Relaxed structures: BaPb3

Shear strain was applied to BaPb3 between [0001] and [11-20]. The strain is the decrease of the right angle between them, in hundredths of a radian. Only the atoms relaxed in the strained cells.

BaPb3 (R-3m), relaxed in PBE (VASP):
{"group": "R-3m", "cell": {"a": 7.417, "c": 26.329}, "sites": [["Ba", "3a", 0, 0, 0], ["Ba", "6c", 0, 0, 0.2173], ["Pb", "9e", 0, 0.5, 0], ["Pb", "18h", 0.0429, 0.5214, 0.2235]]}

BaPb3 (R-3m), +0.75% shear strain between [0001] and [11-20], relaxed in r2SCAN (VASP):
{"group": "P-1", "cell": {"a": 7.393, "b": 7.393, "c": 9.667, "alpha": 89.81, "beta": 67.73, "gamma": 60.0}, "sites": [["Ba", "1a", 0, 0, 0], ["Ba", "2i", 0.4327, 0.7838, 0.3503], ["Pb", "1c", 0, 0.5, 0], ["Pb", "1d", 0.5, 0, 0], ["Pb", "1e", 0.5, 0.5, 0], ["Pb", "2i", 0.0287, 0.2715, 0.6717], ["Pb", "2i", 0.0288, 0.6993, 0.6716], ["Pb", "2i", 0.3992, 0.3007, 0.3285]]}

BaPb3 (R-3m), +0.75% shear strain between [0001] and [11-20], relaxed in PBE (VASP):
{"group": "P-1", "cell": {"a": 7.417, "b": 7.417, "c": 9.74, "alpha": 89.81, "beta": 67.83, "gamma": 60.0}, "sites": [["Ba", "1a", 0, 0, 0], ["Ba", "2i", 0.4343, 0.783, 0.3481], ["Pb", "1c", 0, 0.5, 0], ["Pb", "1d", 0.5, 0, 0], ["Pb", "1e", 0.5, 0.5, 0], ["Pb", "2i", 0.0317, 0.2663, 0.6707], ["Pb", "2i", 0.0319, 0.7017, 0.6705], ["Pb", "2i", 0.4038, 0.2983, 0.3295]]}

BaPb3 (R-3m), +1.5% shear strain between [0001] and [11-20], relaxed in r2SCAN (VASP):
{"group": "P-1", "cell": {"a": 7.393, "b": 7.393, "c": 9.642, "alpha": 89.61, "beta": 67.88, "gamma": 60.0}, "sites": [["Ba", "1a", 0, 0, 0], ["Ba", "2i", 0.4324, 0.7841, 0.3503], ["Pb", "1c", 0, 0.5, 0], ["Pb", "1d", 0.5, 0, 0], ["Pb", "1e", 0.5, 0.5, 0], ["Pb", "2i", 0.0289, 0.2713, 0.6719], ["Pb", "2i", 0.0293, 0.6989, 0.6716], ["Pb", "2i", 0.3989, 0.301, 0.3286]]}

BaPb3 (R-3m), +1.5% shear strain between [0001] and [11-20], relaxed in PBE (VASP):
{"group": "P-1", "cell": {"a": 7.417, "b": 7.417, "c": 9.715, "alpha": 89.61, "beta": 67.98, "gamma": 60.0}, "sites": [["Ba", "1a", 0, 0, 0], ["Ba", "2i", 0.4341, 0.7832, 0.3481], ["Pb", "1c", 0, 0.5, 0], ["Pb", "1d", 0.5, 0, 0], ["Pb", "1e", 0.5, 0.5, 0], ["Pb", "2i", 0.032, 0.2661, 0.6707], ["Pb", "2i", 0.0323, 0.7013, 0.6705], ["Pb", "2i", 0.4035, 0.2986, 0.3296]]}

BaPb3 (R-3m), +2.25% shear strain between [0001] and [11-20], relaxed in r2SCAN (VASP):
{"group": "P-1", "cell": {"a": 7.393, "b": 7.393, "c": 9.617, "alpha": 89.42, "beta": 68.03, "gamma": 60.0}, "sites": [["Ba", "1a", 0, 0, 0], ["Ba", "2i", 0.4321, 0.7843, 0.3503], ["Pb", "1c", 0, 0.5, 0], ["Pb", "1d", 0.5, 0, 0], ["Pb", "1e", 0.5, 0.5, 0], ["Pb", "2i", 0.0292, 0.2711, 0.672], ["Pb", "2i", 0.0298, 0.6986, 0.6715], ["Pb", "2i", 0.3985, 0.3013, 0.3287]]}

BaPb3 (R-3m), +2.25% shear strain between [0001] and [11-20], relaxed in PBE (VASP):
{"group": "P-1", "cell": {"a": 7.417, "b": 7.417, "c": 9.69, "alpha": 89.42, "beta": 68.13, "gamma": 60.0}, "sites": [["Ba", "1a", 0, 0, 0], ["Ba", "2i", 0.4337, 0.7835, 0.3481], ["Pb", "1c", 0, 0.5, 0], ["Pb", "1d", 0.5, 0, 0], ["Pb", "1e", 0.5, 0.5, 0], ["Pb", "2i", 0.0324, 0.2658, 0.6708], ["Pb", "2i", 0.0328, 0.7009, 0.6705], ["Pb", "2i", 0.4031, 0.2989, 0.3297]]}
